Relaxed structures: MgTiNb2O8

One point defect at a time was put into MgTiNb2O8: O vacancy (site 4 of 4); Nb vacancy (4-fold site). The perfect cell has 24 atoms. Its lattice was held, and the atoms relaxed.

MgTiNb2O8 (C2), relaxed in r2SCAN (our DFT code):
{"group": "C2", "cell": {"a": 6.544, "b": 10.659, "c": 4.848, "beta": 131.83}, "sites": [["Mg", "2a", 0, 0.1263, 0], ["Nb", "2a", 0, 0.6398, 0], ["Nb", "2b", 0, 0.3779, 0.5], ["O", "4c", 0.1848, 0.542, 0.9106], ["O", "4c", 0.2103, 0.9503, 0.4684], ["O", "4c", 0.2432, 0.2144, 0.5084], ["O", "4c", 0.2472, 0.2963, 0.9931], ["Ti", "2b", 0, 0.8499, 0.5]]}

MgTiNb2O8 (C2), relaxed in PBEsol (our DFT code):
{"group": "C2", "cell": {"a": 6.551, "b": 10.552, "c": 4.834, "beta": 131.87}, "sites": [["Mg", "2a", 0, 0.1158, 0], ["Nb", "2a", 0, 0.6448, 0], ["Nb", "2b", 0, 0.3787, 0.5], ["O", "4c", 0.1729, 0.5399, 0.9017], ["O", "4c", 0.2005, 0.9526, 0.4509], ["O", "4c", 0.2362, 0.2164, 0.5005], ["O", "4c", 0.2472, 0.7956, 0.0043], ["Ti", "2b", 0, 0.8519, 0.5]]}

MgTiNb2O8 (C2), relaxed in vdW-DF2 (VASP):
{"group": "C2", "cell": {"a": 6.637, "b": 11.206, "c": 4.943, "beta": 131.67}, "sites": [["Mg", "2a", 0, 0.1303, 0], ["Nb", "2a", 0, 0.6403, 0], ["Nb", "2b", 0, 0.3752, 0.5], ["O", "4c", 0.196, 0.547, 0.9295], ["O", "4c", 0.217, 0.9448, 0.4763], ["O", "4c", 0.2451, 0.2995, 0.9886], ["O", "4c", 0.2481, 0.212, 0.5068], ["Ti", "2b", 0, 0.8476, 0.5]]}

MgTiNb2O8 (C2), relaxed in r2SCAN+D3(BJ)-ATM (our DFT code):
{"group": "C2", "cell": {"a": 6.541, "b": 10.595, "c": 4.842, "beta": 131.89}, "sites": [["Mg", "2a", 0, 0.126, 0], ["Nb", "2a", 0, 0.6393, 0], ["Nb", "2b", 0, 0.3782, 0.5], ["O", "4c", 0.1848, 0.5413, 0.9094], ["O", "4c", 0.21, 0.9514, 0.4688], ["O", "4c", 0.2423, 0.2146, 0.5083], ["O", "4c", 0.2477, 0.2957, 0.994], ["Ti", "2b", 0, 0.8504, 0.5]]}

A neutral O vacancy (site 4 of 4) in MgTiNb2O8 (C2), 24-atom cell, relaxed in r2SCAN (our DFT code):
23
Lattice="-3.6127 -5.3293 0.0571 -3.6127 5.3293 0.0571 -0.1734 0 -6.5417" pbc="T T T"
Mg -3.938 4.308 -6.466
O -1.929 -2.323 -6.441
O -1.797 0.61 -6.364
O -4.199 -0.501 -5.055
O -3.688 -3.182 -4.919
O -3.711 2.164 -4.871
Nb -5.491 1.269 -4.83
Ti -1.886 1.582 -4.791
O -7.04 -0.439 -4.587
O -2.161 0.449 -3.411
O -1.87 -2.311 -3.33
Mg -3.687 -1.185 -3.226
Nb -3.689 3.753 -3.211
O -5.475 -2.339 -3.138
O -5.281 0.538 -3.019
O -0.395 -0.424 -1.847
Nb -1.854 1.267 -1.629
O -3.673 -3.144 -1.49
Ti -5.441 1.605 -1.507
O -3.589 2.216 -1.549
O -3.323 -0.445 -1.384
O -5.664 0.454 -0.09
Nb -3.584 -1.614 0.033

A neutral O vacancy (site 4 of 4) in MgTiNb2O8 (C2), 24-atom cell, relaxed in PBEsol (our DFT code):
23
Lattice="-3.5995 -5.2758 0.0513 -3.5995 5.2758 0.0513 -0.1834 0 -6.5482" pbc="T T T"
Mg -3.884 4.254 -6.491
O -1.914 -2.307 -6.419
O -1.803 0.611 -6.384
O -4.217 -0.476 -5.083
O -3.694 -3.134 -4.933
Nb -5.491 1.254 -4.853
O -3.698 2.169 -4.866
Ti -1.89 1.549 -4.814
O -7.002 -0.408 -4.59
O -2.19 0.421 -3.429
O -1.884 -2.307 -3.333
Mg -3.698 -1.16 -3.23
Nb -3.684 3.693 -3.228
O -5.453 -2.34 -3.123
O -5.243 0.514 -3.024
O -0.425 -0.403 -1.87
Nb -1.849 1.238 -1.667
O -3.666 -3.094 -1.462
Ti -5.416 1.577 -1.53
O -3.585 2.22 -1.55
O -3.293 -0.418 -1.378
O -5.668 0.43 -0.111
Nb -3.541 -1.601 0.036

A neutral O vacancy (site 4 of 4) in MgTiNb2O8 (C2), 24-atom cell, relaxed in vdW-DF2 (VASP):
23
Lattice="-3.6918 -5.6028 0.062 -3.6918 5.6028 0.062 -0.1698 0 -6.6352" pbc="T T T"
O -1.861 0.684 -6.467
Mg -4.161 4.69 -6.522
O -4.22 -0.601 -5.109
O -3.747 -3.378 -5.02
O -3.794 2.214 -4.922
Nb -5.591 1.349 -4.81
Ti -1.919 1.694 -4.819
O -3.523 5.058 -4.711
O -2.13 0.495 -3.455
O -1.907 -2.392 -3.4
Mg -3.738 -1.33 -3.29
O -5.57 -2.447 -3.231
Nb -3.762 3.93 -3.242
O -5.452 0.632 -3.048
O -4.022 5.089 -1.8
Nb -1.893 1.362 -1.651
O -3.639 2.264 -1.626
O -3.764 -3.356 -1.522
O -3.485 -0.554 -1.441
Ti -5.569 1.747 -1.424
O -1.765 -2.373 0.016
Nb -3.664 -1.695 0.024
O -5.755 0.549 -0.028

A neutral O vacancy (site 4 of 4) in MgTiNb2O8 (C2), 24-atom cell, relaxed in r2SCAN+D3(BJ)-ATM (our DFT code):
23
Lattice="-3.6041 -5.2974 0.0574 -3.6041 5.2974 0.0574 -0.1724 0 -6.5386" pbc="T T T"
Mg -3.903 4.242 -6.468
O -1.929 -2.312 -6.432
O -1.795 0.6 -6.361
O -4.19 -0.489 -5.046
O -3.684 -3.155 -4.915
O -3.699 2.164 -4.876
Nb -5.482 1.261 -4.83
Ti -1.883 1.566 -4.795
O -7.02 -0.424 -4.591
O -2.157 0.438 -3.41
O -1.866 -2.299 -3.331
Mg -3.679 -1.18 -3.222
Nb -3.68 3.739 -3.211
O -5.464 -2.325 -3.129
O -5.267 0.528 -3.015
O -0.395 -0.415 -1.841
Nb -1.849 1.257 -1.628
O -3.663 -3.119 -1.488
Ti -5.427 1.591 -1.507
O -3.583 2.217 -1.535
O -3.314 -0.432 -1.386
O -5.647 0.437 -0.094
Nb -3.582 -1.596 0.034

A neutral Nb vacancy (4-fold site) in MgTiNb2O8 (C2), 24-atom cell, spin-polarized, relaxed in r2SCAN (our DFT code):
23
Lattice="-3.6127 -5.3293 0.0571 -3.6127 5.3293 0.0571 -0.1734 0 -6.5417" pbc="T T T"
O -1.746 0.462 -6.386
O -5.342 2.88 -6.318
Ti -1.908 1.796 -5.211
Nb -5.614 1.386 -4.823
O -3.752 -3.165 -4.715
O -6.968 -0.476 -4.614
O -3.713 1.959 -4.637
O -4.362 -0.264 -4.517
O -1.911 0.599 -3.479
O -1.849 -2.25 -3.448
Mg -3.699 -1.685 -3.214
Nb -3.699 3.78 -3.214
O -5.55 -2.25 -2.98
O -5.488 0.599 -2.948
O -3.037 -0.264 -1.91
O -0.43 -0.476 -1.814
O -3.686 1.959 -1.79
O -3.647 -3.165 -1.712
Nb -1.785 1.386 -1.605
Ti -5.49 1.796 -1.217
O -2.057 2.88 -0.109
O -5.653 0.462 -0.041
Mg -3.613 4.255 0.057

A neutral Nb vacancy (4-fold site) in MgTiNb2O8 (C2), 24-atom cell, spin-polarized, relaxed in PBEsol (our DFT code):
23
Lattice="-3.5995 -5.2758 0.0513 -3.5995 5.2758 0.0513 -0.1834 0 -6.5482" pbc="T T T"
O -1.751 0.398 -6.394
O -5.311 2.808 -6.311
Ti -1.894 1.718 -5.227
Nb -5.591 1.365 -4.834
O -3.76 -3.123 -4.737
O -6.918 -0.45 -4.626
O -3.676 1.973 -4.626
O -4.375 -0.241 -4.535
O -1.853 -2.197 -3.543
O -1.887 0.634 -3.502
Mg -3.691 -1.62 -3.223
Nb -3.691 3.742 -3.223
O -5.53 -2.197 -2.903
O -5.496 0.634 -2.944
O -3.007 -0.241 -1.911
O -0.464 -0.45 -1.819
O -3.706 1.973 -1.82
O -3.622 -3.123 -1.708
Nb -1.792 1.365 -1.611
Ti -5.489 1.718 -1.219
O -5.631 0.398 -0.052
O -2.071 2.808 -0.134
Mg -3.6 4.188 0.051

A neutral Nb vacancy (4-fold site) in MgTiNb2O8 (C2), 24-atom cell, spin-polarized, relaxed in r2SCAN+D3(BJ)-ATM (our DFT code):
23
Lattice="-3.6041 -5.2974 0.0574 -3.6041 5.2974 0.0574 -0.1724 0 -6.5386" pbc="T T T"
O -1.746 0.45 -6.374
O -5.333 2.865 -6.314
Ti -1.905 1.786 -5.201
Nb -5.602 1.374 -4.828
O -3.742 -3.139 -4.712
O -6.95 -0.464 -4.617
O -3.706 1.956 -4.631
O -4.338 -0.264 -4.529
O -1.902 0.579 -3.475
O -1.845 -2.24 -3.433
Mg -3.69 -1.668 -3.212
Nb -3.69 3.765 -3.212
O -5.536 -2.24 -2.99
O -5.478 0.579 -2.949
O -3.043 -0.264 -1.895
O -0.431 -0.464 -1.806
O -3.675 1.956 -1.793
O -3.639 -3.139 -1.712
Nb -1.779 1.374 -1.595
Ti -5.475 1.786 -1.223
O -2.047 2.865 -0.11
O -5.634 0.45 -0.05
Mg -3.604 4.225 0.057
